Relaxed structures: Sc2AlN

In Sc2AlN, one Al atom in 8 was replaced by Zn or In. All runs used one cell of 32 atoms, in which the atoms and the lattice relaxed.

Sc2AlN (P63/mmc), relaxed in PBEsol:
{"group": "P6_3/mmc", "cell": {"a": 3.176, "c": 14.475}, "sites": [["Al", "2d", "1/3", "2/3", 0.75], ["N", "2a", 0, 0, 0], ["Sc", "4f", "1/3", "2/3", 0.0839]]}

Sc2AlN (P63/mmc), relaxed in r2SCAN+SOC:
{"group": "P6_3/mmc", "cell": {"a": 3.206, "c": 14.491}, "sites": [["Al", "2c", "1/3", "2/3", 0.25], ["N", "2a", 0, 0, 0], ["Sc", "4f", "1/3", "2/3", 0.5848]]}

Sc2AlN (P63/mmc), relaxed in HSE06:
{"group": "P6_3/mmc", "cell": {"a": 3.208, "c": 14.424}, "sites": [["Al", "2d", "1/3", "2/3", 0.75], ["N", "2a", 0, 0, 0], ["Sc", "4f", "1/3", "2/3", 0.085]]}

Zn substituting for Al in Sc2AlN (P63/mmc), 1 in 8, relaxed in r2SCAN:
{"group": "P-6m2", "cell": {"a": 6.414, "c": 14.468}, "sites": [["Al", "1f", "2/3", "1/3", 0.5], ["Al", "3j", 0.513, 0.0261, 0], ["Al", "3k", 0.168, 0.336, 0.5], ["N", "2h", "1/3", "2/3", 0.2485], ["N", "6n", 0.3321, 0.1661, 0.2502], ["Sc", "2g", 0, 0, 0.3347], ["Sc", "2i", "2/3", "1/3", 0.1665], ["Sc", "6n", 0.0004, 0.5002, 0.3344], ["Sc", "6n", 0.166, 0.3319, 0.1638], ["Zn", "1a", 0, 0, 0]]}

Zn substituting for Al in Sc2AlN (P63/mmc), 1 in 8, relaxed in PBEsol:
{"group": "P-6m2", "cell": {"a": 6.352, "c": 14.448}, "sites": [["Al", "1f", "2/3", "1/3", 0.5], ["Al", "3j", 0.5086, 0.0171, 0], ["Al", "3k", 0.1674, 0.3347, 0.5], ["N", "2h", "1/3", "2/3", 0.249], ["N", "6n", 0.3324, 0.1662, 0.2499], ["Sc", "2g", 0, 0, 0.3338], ["Sc", "2i", "2/3", "1/3", 0.1666], ["Sc", "6n", 0.0001, 0.5001, 0.3336], ["Sc", "6n", 0.1664, 0.3328, 0.165], ["Zn", "1a", 0, 0, 0]]}

Zn substituting for Al in Sc2AlN (P63/mmc), 1 in 8, relaxed in r2SCAN+SOC:
{"group": "P-6m2", "cell": {"a": 6.414, "c": 14.469}, "sites": [["Al", "1f", "2/3", "1/3", 0.5], ["Al", "3j", 0.5131, 0.0262, 0], ["Al", "3k", 0.1681, 0.3361, 0.5], ["N", "2h", "1/3", "2/3", 0.2484], ["N", "6n", 0.3322, 0.1661, 0.2501], ["Sc", "2g", 0, 0, 0.3347], ["Sc", "2i", "2/3", "1/3", 0.1665], ["Sc", "6n", 0.0004, 0.5002, 0.3343], ["Sc", "6n", 0.166, 0.3319, 0.1638], ["Zn", "1a", 0, 0, 0]]}

Zn substituting for Al in Sc2AlN (P63/mmc), 1 in 8, relaxed in HSE06:
{"group": "P-6m2", "cell": {"a": 6.414, "c": 14.435}, "sites": [["Al", "1f", "2/3", "1/3", 0.5], ["Al", "3j", 0.5133, 0.0267, 0], ["Al", "3k", 0.1678, 0.3356, 0.5], ["N", "2h", "1/3", "2/3", 0.2489], ["N", "6n", 0.3324, 0.1662, 0.2506], ["Sc", "2g", 0, 0, 0.3352], ["Sc", "2i", "2/3", "1/3", 0.1663], ["Sc", "6n", 0.0001, 0.5, 0.3348], ["Sc", "6n", 0.1659, 0.3319, 0.1645], ["Zn", "1a", 0, 0, 0]]}

In substituting for Al in Sc2AlN (P63/mmc), 1 in 8, relaxed in r2SCAN:
{"group": "P-6m2", "cell": {"a": 6.427, "c": 14.534}, "sites": [["Al", "1f", "2/3", "1/3", 0.5], ["Al", "3j", 0.0013, 0.5007, 0], ["Al", "3k", 0.1661, 0.3322, 0.5], ["In", "1a", 0, 0, 0], ["N", "2h", "1/3", "2/3", 0.2513], ["N", "6n", 0.3333, 0.1667, 0.2507], ["Sc", "2g", 0, 0, 0.3353], ["Sc", "2i", "2/3", "1/3", 0.166], ["Sc", "6n", 0.1678, 0.3355, 0.1674], ["Sc", "6n", 0.5003, 0.0007, 0.3357]]}

In substituting for Al in Sc2AlN (P63/mmc), 1 in 8, relaxed in PBEsol:
{"group": "P-6m2", "cell": {"a": 6.366, "c": 14.516}, "sites": [["Al", "1f", "2/3", "1/3", 0.5], ["Al", "3j", 0.5, 0.0001, 0], ["Al", "3k", 0.1662, 0.3324, 0.5], ["In", "1a", 0, 0, 0], ["N", "2h", "1/3", "2/3", 0.2513], ["N", "6n", 0.3333, 0.1667, 0.2506], ["Sc", "2g", 0, 0, 0.3344], ["Sc", "2i", "2/3", "1/3", 0.1669], ["Sc", "6n", 0.1676, 0.3352, 0.168], ["Sc", "6n", 0.5003, 0.0006, 0.3348]]}

In substituting for Al in Sc2AlN (P63/mmc), 1 in 8, relaxed in r2SCAN+SOC:
{"group": "P-6m2", "cell": {"a": 6.427, "c": 14.534}, "sites": [["Al", "1f", "2/3", "1/3", 0.5], ["Al", "3j", 0.0015, 0.5007, 0], ["Al", "3k", 0.1661, 0.3321, 0.5], ["In", "1a", 0, 0, 0], ["N", "2h", "1/3", "2/3", 0.2513], ["N", "6n", 0.3333, 0.1667, 0.2506], ["Sc", "2g", 0, 0, 0.3353], ["Sc", "2i", "2/3", "1/3", 0.1659], ["Sc", "6n", 0.1678, 0.3355, 0.1674], ["Sc", "6n", 0.5003, 0.0007, 0.3357]]}

In substituting for Al in Sc2AlN (P63/mmc), 1 in 8, relaxed in HSE06:
{"group": "P-6m2", "cell": {"a": 6.429, "c": 14.473}, "sites": [["Al", "1f", "2/3", "1/3", 0.5], ["Al", "3j", 0.5009, 0.0019, 0], ["Al", "3k", 0.1663, 0.3325, 0.5], ["In", "1a", 0, 0, 0], ["N", "2h", "1/3", "2/3", 0.2512], ["N", "6n", 0.3332, 0.1666, 0.2507], ["Sc", "2g", 0, 0, 0.3355], ["Sc", "2i", "2/3", "1/3", 0.1659], ["Sc", "6n", 0.1678, 0.3356, 0.1672], ["Sc", "6n", 0.5003, 0.0007, 0.3359]]}
